Trigonal Cd6Zn6S9TeSe2 from first principles

This crystal was derived from Mg2Zn2S3Se (P3m1; itself made from ZnS by substitution) by replacing Mg by Cd, then replacing 33.3% of the Se by Te in an ordered pattern.

Method
We optimised the atoms and lattice with plane-wave r2SCAN in VASP, keeping the symmetry. We then ran the hybrid HSE06@PBE (GPAW) on the result.

Computing times, on virtual CPUs of a shared Intel Xeon server
Method | k-points | One run
r2SCAN (VASP) | 4×4×2 | not given
HSE06@PBE (GPAW) | 2×2×1 | 2.7 min on 6 CPUs
One run is the wall time to compute the 24-atom cell from scratch, at fixed geometry with those k-points, plus any analysis of its bands, orbitals and charges, which differs between methods.

Spin-orbit coupling is left out of the properties listed below, though the crystal holds Te. The formation energy's elemental references include the S8 molecule.

Structure
{"space_group": "P31m (No. 157)", "abc_angstrom": [7.018, 7.018, 13.34], "angles": [90, 90, 120], "sites": [["Cd", "1a", 0, 0, 0.5034], ["Cd", "2b", 0.3333, 0.6667, 0.5065], ["Cd", "1a", 0, 0, 0.9842], ["Cd", "2b", 0.3333, 0.6667, 0.9954], ["S", "3c", 0, 0.6623, 0.9211], ["S", "3c", 0, 0.3359, 0.4346], ["S", "1a", 0, 0, 0.6955], ["S", "2b", 0.3333, 0.6667, 0.6963], ["Zn", "3c", 0, 0.6651, 0.7466], ["Zn", "3c", 0, 0.3497, 0.2605], ["Te", "1a", 0, 0, 0.1926], ["Se", "2b", 0.3333, 0.6667, 0.1947]]}

Stability
At 0 K, the machine-learned potential MACE-MPA-0 finds no imaginary vibration at the zone centre.

Properties
Band gap (eV): r2SCAN gives 1.48, HSE06@PBE gives 1.90
Formation energy (eV/atom): r2SCAN gives −0.810
Volume per atom (Å³): r2SCAN gives 23.71
Harmonic-mean electron mass (m_e): r2SCAN gives 0.157

In r2SCAN the gap is direct in this ordered cell; the conduction edge is mainly S s, Zn s and Cd s. LDA in the program GPAW disagrees on the band gap, giving 0.75 eV. Local-orbital rev-vdW-DF2 in the program CP2K disagrees on the band gap, giving 0.84 eV.